Monoclinic Ga3AlN2Sb2 from first principles

This crystal was derived from Ga3AlN2P2 (Pm; itself made from GaP by substitution) by replacing P by Sb.

Method
We optimised the atoms and lattice with plane-wave r2SCAN in VASP, keeping the symmetry. For comparison we relaxed it with PBEsol (VASP) and the machine-learned potential PET-OMat-S.

Computing times, on virtual CPUs of a shared Intel Xeon server
Method | k-points | One run
r2SCAN (VASP) | 8×11×6 | 4.8 min on 4 CPUs
PBEsol (VASP) | 8×11×6 | 4.6 min on 2 CPUs
r2SCAN+D3(BJ) (VASP) | 8×11×6 | 7 min on 4 CPUs
SCAN+rVV10 (VASP) | 8×11×6 | 5.2 min on 4 CPUs
HSE06 (VASP) | 8×10×6 | 83 min on 16 CPUs
PET-OMat-S | n/a | under 1 s on 1 CPU
One run is the wall time to compute the 8-atom cell from scratch, at fixed geometry with those k-points, plus any analysis of its bands, orbitals and charges, which differs between methods. HSE06 (VASP) takes its exact exchange from every second k-point along each axis.

The cell's proportions changed by 46% as it relaxed. Optical values are for the mean permittivity over polarisations, from direct transitions, broadened by 0.1 eV or more, and lack excitons, local fields and phonons. They have a k-mesh of their own (12×16×10), which can leave them a few per cent off. Free electrons have Gaussian fillings of 0.2 eV here, and an assumed damping of 0.1 eV. In tests on known metals, the reflectance of orange or red light was typically 5 points off, but up to 30 in coloured ones such as copper and gold. In tests on known crystals, the index and extinction at 193 nm were typically 0.1 off, and at times 0.6. The density of states is a broadened average over interpolated bands, and can be 20% or more from the value at the Fermi level itself.

Structure
The crystal is monoclinic (Pm). Its primitive cell in JSON:
{"lattice_angstrom": [[4.4593, 0.0, 0.0251], [0.0, 3.3737, 0.0], [-0.0112, 0.0, 10.1017]], "species": ["N", "N", "Al", "Sb", "Sb", "Ga", "Ga", "Ga"], "fractional": [[0.2525, 0.5, 0.9462], [0.7579, 0.0, 0.7995], [0.8719, 0.0, 0.6201], [0.3491, 0.5, 0.5365], [0.8539, 0.0, 0.2124], [0.0168, 0.0, 0.9516], [0.5173, 0.5, 0.7979], [0.3807, 0.5, 0.1358]]}

Properties
Property | r2SCAN | PBEsol | PET-OMat-S
Formation energy (eV/atom) | −0.176 | −0.166 | −0.120
Volume per atom (Å³) | 19.00 | 18.09 | 19.33
Reflectance at 589 nm (%) | 49.7 | 49.2 | n/a
Refractive index at 589 nm | 2.19 | 2.51 | n/a
Extinction coefficient at 193 nm | 2.00 | 2.06 | n/a
Bulk modulus (GPa) | n/a | n/a | 45
Density of states at E_F (states/eV per atom) | 0.15 | 0.17 | n/a

It has no band gap in r2SCAN. It has none in HSE06 either.

Stability
At 0 K, PET-OMat-S finds no imaginary vibration in a supercell of 64 atoms.